Computed properties of PbNi2O3 (Cmmm)

PbNi2O3 was built from PbPd2O3 (Cmmm; itself made from SrCu2O3 by substitution) by replacing Pd by Ni.

The geometry is from r2SCAN (VASP, 520 eV cutoff) under symmetry constraints. Values from PBEsol (VASP) and the machine-learned potential MACE-MPA-0 follow a separate relaxation.

Computing times, on virtual CPUs of a shared Intel Xeon server
Method | k-points | One run
r2SCAN (VASP) | 10×10×11 | 8.5 min on 16 CPUs
PBEsol (VASP) | 10×10×11 | 4.1 min on 4 CPUs
MACE-MPA-0 | n/a | under 1 s on 1 CPU
One run is the wall time to compute the 6-atom cell from scratch, at fixed geometry with those k-points, plus any analysis of its bands, orbitals and charges, which differs between methods.

A machine-learned potential finds that this structure, once disturbed, distorts and gains at least 42 meV per atom. r2SCAN tends to overstate a metal's moments. r2SCAN often misses the gap of magnetic compounds like this one. The density of states is a broadened average over interpolated bands, and can be 20% or more from the value at the Fermi level itself. Bulk PbNi2O3 was computed with parallel spins. At its relaxed geometry under PBEsol, the lower of two antiparallel starts ends within 15 meV per magnetic atom, so the true order is left open. That test may not hold for r2SCAN, which finds much larger moments.

Orthorhombic, Cmmm (No. 65), with a = 3.721 Å, b = 11.671 Å, c = 3.726 Å
O 4i (0, 0.1771, 0), 2b (0, 1/2, 0)
Ni 4i (0, 0.3378, 0)
Pb 2d (0, 0, 1/2)

Formation energy (eV/atom): r2SCAN gives −0.952
Spin moment per atom (μB): r2SCAN gives 0.22, PBEsol gives 0.10
Volume per atom (Å³): r2SCAN gives 13.48, MACE-MPA-0 gives 14.68
Bulk modulus (GPa): MACE-MPA-0 gives 104
Density of states at E_F (states/eV per atom): r2SCAN gives 0.38, PBEsol gives 0.64

It has no band gap in r2SCAN, and the states at the Fermi level are mainly Ni d and O p.

At 0 K, MACE-MPA-0 finds it unstable, with imaginary vibration at the zone centre (down to 117i cm⁻¹).